Relaxed structures: BaScB2O6

A uniaxial stress strained BaScB2O6 along [1-100]. Positive strain is tensile. The atoms and the rest of the lattice relaxed, so that the only stress is the imposed one.

BaScB2O6 (R-3), relaxed in r2SCAN (VASP):
{"group": "R-3", "cell": {"a": 5.195, "c": 16.836}, "sites": [["B", "6c", 0, 0, 0.2408], ["Ba", "3a", 0, 0, 0], ["O", "18f", 0.0313, 0.5328, 0.9093], ["Sc", "3b", 0, 0, 0.5]]}

BaScB2O6 (R-3), -2% uniaxial strain along [1-100], relaxed in r2SCAN (VASP):
{"group": "P-1", "cell": {"a": 5.126, "b": 5.128, "c": 6.359, "alpha": 112.92, "beta": 91.25, "gamma": 118.66}, "sites": [["B", "2i", 0.2376, 0.4805, 0.7222], ["Ba", "1a", 0, 0, 0], ["O", "2i", 0.0622, 0.6419, 0.2716], ["O", "2i", 0.3674, 0.3047, 0.7266], ["O", "2i", 0.4147, 0.7851, 0.729], ["Sc", "1f", 0.5, 0, 0.5]]}

BaScB2O6 (R-3), -2% uniaxial strain along [1-100], relaxed in PBEsol (VASP):
{"group": "P-1", "cell": {"a": 5.101, "b": 5.104, "c": 6.311, "alpha": 112.88, "beta": 91.16, "gamma": 118.63}, "sites": [["B", "2i", 0.2364, 0.4797, 0.7221], ["Ba", "1a", 0, 0, 0], ["O", "2i", 0.0645, 0.6302, 0.2718], ["O", "2i", 0.353, 0.29, 0.726], ["O", "2i", 0.4271, 0.7849, 0.7294], ["Sc", "1f", 0.5, 0, 0.5]]}

BaScB2O6 (R-3), -1% uniaxial strain along [1-100], relaxed in r2SCAN (VASP):
{"group": "P-1", "cell": {"a": 5.161, "b": 5.161, "c": 6.36, "alpha": 113.5, "beta": 90.65, "gamma": 119.33}, "sites": [["B", "2i", 0.2393, 0.4811, 0.7224], ["Ba", "1a", 0, 0, 0], ["O", "2i", 0.0606, 0.6454, 0.2718], ["O", "2i", 0.3723, 0.3111, 0.7273], ["O", "2i", 0.4128, 0.7863, 0.7285], ["Sc", "1f", 0.5, 0, 0.5]]}

BaScB2O6 (R-3), -1% uniaxial strain along [1-100], relaxed in PBEsol (VASP):
{"group": "P-1", "cell": {"a": 5.136, "b": 5.137, "c": 6.315, "alpha": 113.49, "beta": 90.6, "gamma": 119.31}, "sites": [["B", "2i", 0.2386, 0.4805, 0.7222], ["Ba", "1a", 0, 0, 0], ["O", "2i", 0.0622, 0.6311, 0.272], ["O", "2i", 0.3564, 0.2947, 0.727], ["O", "2i", 0.4277, 0.7863, 0.7286], ["Sc", "1f", 0.5, 0, 0.5]]}

BaScB2O6 (R-3), +1% uniaxial strain along [1-100], relaxed in r2SCAN (VASP):
{"group": "P-1", "cell": {"a": 5.176, "b": 5.229, "c": 6.328, "alpha": 65.92, "beta": 89.86, "gamma": 60.35}, "sites": [["B", "2i", 0.2401, 0.518, 0.7222], ["Ba", "1a", 0, 0, 0], ["O", "2i", 0.0609, 0.349, 0.2729], ["O", "2i", 0.3773, 0.6814, 0.7272], ["O", "2i", 0.407, 0.2147, 0.7284], ["Sc", "1f", 0.5, 0, 0.5]]}

BaScB2O6 (R-3), +1% uniaxial strain along [1-100], relaxed in PBEsol (VASP):
{"group": "P-1", "cell": {"a": 5.15, "b": 5.204, "c": 6.289, "alpha": 65.75, "beta": 89.7, "gamma": 60.35}, "sites": [["B", "2i", 0.2397, 0.5177, 0.7222], ["Ba", "1a", 0, 0, 0], ["O", "2i", 0.0625, 0.3654, 0.273], ["O", "2i", 0.3604, 0.6979, 0.7275], ["O", "2i", 0.4235, 0.2134, 0.7286], ["Sc", "1f", 0.5, 0, 0.5]]}

BaScB2O6 (R-3), +2% uniaxial strain along [1-100], relaxed in r2SCAN (VASP):
{"group": "P-1", "cell": {"a": 5.157, "b": 5.264, "c": 6.287, "alpha": 66.08, "beta": 89.83, "gamma": 60.69}, "sites": [["B", "2i", 0.2401, 0.518, 0.7222], ["Ba", "1a", 0, 0, 0], ["O", "2i", 0.0618, 0.3413, 0.2735], ["O", "2i", 0.3832, 0.6762, 0.7267], ["O", "2i", 0.3995, 0.2167, 0.7292], ["Sc", "1f", 0.5, 0, 0.5]]}

BaScB2O6 (R-3), +2% uniaxial strain along [1-100], relaxed in PBEsol (VASP):
{"group": "P-1", "cell": {"a": 5.129, "b": 5.236, "c": 6.253, "alpha": 65.72, "beta": 89.42, "gamma": 60.72}, "sites": [["B", "2i", 0.2384, 0.5172, 0.7223], ["Ba", "1a", 0, 0, 0], ["O", "2i", 0.065, 0.3624, 0.2738], ["O", "2i", 0.3607, 0.6962, 0.7272], ["O", "2i", 0.4188, 0.2151, 0.7293], ["Sc", "1f", 0.5, 0, 0.5]]}

BaScB2O6 (R-3), +2% uniaxial strain along [1-100], other dimensions held, relaxed in PBEsol (VASP):
{"group": "P-1", "cell": {"a": 5.17, "b": 5.248, "c": 6.33, "alpha": 65.77, "beta": 65.9, "gamma": 60.49}, "sites": [["B", "2i", 0.2416, 0.2364, 0.2793], ["Ba", "1a", 0, 0, 0], ["O", "2i", 0.0597, 0.6371, 0.7262], ["O", "2i", 0.368, 0.4157, 0.274], ["O", "2i", 0.4193, 0.9397, 0.2738], ["Sc", "1h", 0.5, 0.5, 0.5]]}
